Magnetic moments of EuMn6Fe6B6 (R-3m)

The starting structure is that of LaFe12B6 (R-3m), with La replaced by Eu, and the Fe on one of its sites replaced by Mn.

Method
VASP relaxed the atoms and the lattice in PBE+U, with PBE PAW potentials (B, Mn_pv, Fe_pv, Eu), a 520 eV cutoff, Gaussian smearing of 0.1 eV, U = 6 eV on Eu f and 5×5×5 k-points along the computed cell's own vectors. The spins are collinear and spin–orbit coupling is left out, so no moment has an orbital part. An atom's moment is the part within a sphere round it, so the atoms' moments needn't add up to the cell's. In a test, such moments on V to Ni lay typically 0.2 to 0.4 μB from measured ordered moments. In a test, a search of spin orders like the one below ended with antiparallel spins for three in four known antiferromagnets, and with parallel ones for seven in eight ferromagnets.

Computing times, on virtual CPUs of a shared Intel Xeon server
Method | k-points | Work | Runs | Total CPU time
PBE+U (VASP) | 5×5×5 | 1 cell of 19 atoms, relaxed | 5 | 11 h
A total includes any relaxation, mostly from another method's geometry, and further runs for band edges, spin states, other properties or references, whose cells and meshes can differ.

The PBE+U formation energy is against the pure elements, each relaxed by the same method, and has no fitted corrections. In a test on known compounds, such values lay typically 0.05 eV per atom from measured enthalpies, and over 0.18 in one case of ten. It doesn't show whether the crystal is stable against other compounds.

Structure
The crystal is trigonal (R-3m). Its 19-atom cell in extended XYZ format, in Å:
19
Lattice="4.8168 2.781 2.5496 -4.8168 2.781 2.5496 0 -5.562 2.5496" pbc="T T T"
B -2.146 -1.239 4.776
B 0 2.478 4.776
B 2.146 -1.239 4.776
B 2.146 1.239 2.873
B 0 -2.478 2.873
B -2.146 1.239 2.873
Mn 3.531 0 3.824
Mn -1.766 -3.058 3.824
Mn -1.766 3.058 3.824
Mn 1.766 3.058 3.824
Mn 1.766 -3.058 3.824
Mn -3.531 0 3.824
Fe 1.285 0.742 4.807
Fe 0 -1.483 4.807
Fe -1.285 0.742 4.807
Fe -1.285 -0.742 2.841
Fe 0 1.483 2.841
Fe 1.285 -0.742 2.841
Eu 0 0 0

Spin moments in μB, in the same order of atoms:
PBE+U: −0.13 −0.13 −0.13 −0.13 −0.13 −0.13 1.60 1.60 1.60 1.60 1.60 1.60 1.96 1.96 1.96 1.96 1.96 1.96 −6.66

Results
Property | Method and value
Net spin moment of the 19-atom cell | PBE+U gives 13.42 μB
Formation energy | PBE+U gives −0.191 eV/atom
Volume | PBE+U gives 10.79 Å³ per atom

In PBE+U the state given has antiparallel spins that don't cancel, and no gap or one of under 0.1 eV. Its spins started with sizes of 4 μB on Mn, 3 μB on Fe and 7 μB on Eu. The crystal was first relaxed from a start with the spin of Eu opposed to those of the 3d metals, and two other patterns of signs were then tried at that geometry. The first state is the one given. The nearest other had parallel spins, with a net moment of 27.48 μB for this cell, and lay 17 meV per atom of Eu, Fe or Mn above it. An order that wasn't tried may lie lower. The relaxation kept the symmetry of the atoms and their starting spins. Any distortions of under 0.02 Å were then averaged out.